Tetragonal Sm2NbVO8 from first principles

Sm2NbVO8 was built from Ce2NbVO8 (I-4; itself made from CeVO4 by substitution) by replacing Ce by Sm.

Method
Structure relaxed by PBEsol in a DFT program. Relaxed separately: the machine-learned potential SevenNet-0.

Computing times, on virtual CPUs of a shared Intel Xeon (Granite Rapids) server
Method | k-points | One run
PBEsol | 6×6×6 | 96 s on 8 CPUs
SevenNet-0 | n/a | under 1 s on 1 CPU
One run is the wall time to compute the 12-atom cell from scratch, at fixed geometry with those k-points, plus any analysis of its bands, orbitals and charges, which differs between methods.

PBEsol often misses the gap of magnetic compounds like this one. PBEsol: Without U the 4f levels lie too near the Fermi level. Bulk Sm2NbVO8 was computed with parallel spins. At its relaxed geometry under PBEsol, one antiparallel start ends about 15 meV per magnetic atom higher, and no other order was tried.

Properties
Property | PBEsol | SevenNet-0
Formation energy (eV/atom) | −2.931 | n/a
Spin moment per atom (μB) | 0.83 | n/a
Volume per atom (Å³) | 12.50 | 13.19
Bulk modulus (GPa) | n/a | 124

It has no band gap in PBEsol.

Stability
At 0 K, SevenNet-0 finds no imaginary vibration in a supercell of 48 atoms.

Structure
{"space_group": "I-4 (No. 82)", "abc_angstrom": [5.18, 5.18, 11.183], "angles": [90, 90, 90], "sites": [["O", "8g", 0.3402, 0.2292, 0.1651], ["O", "8g", 0.1585, 0.7355, 0.0859], ["V", "2d", 0.5, 0, 0.25], ["Nb", "2a", 0, 0, 0], ["Sm", "2c", 0, 0.5, 0.25], ["Sm", "2b", 0, 0, 0.5]]}

Sm has 8 O at 2.35 to 2.46 Å; Nb has 4 O at 1.86 Å; V has 4 O at 1.73 Å.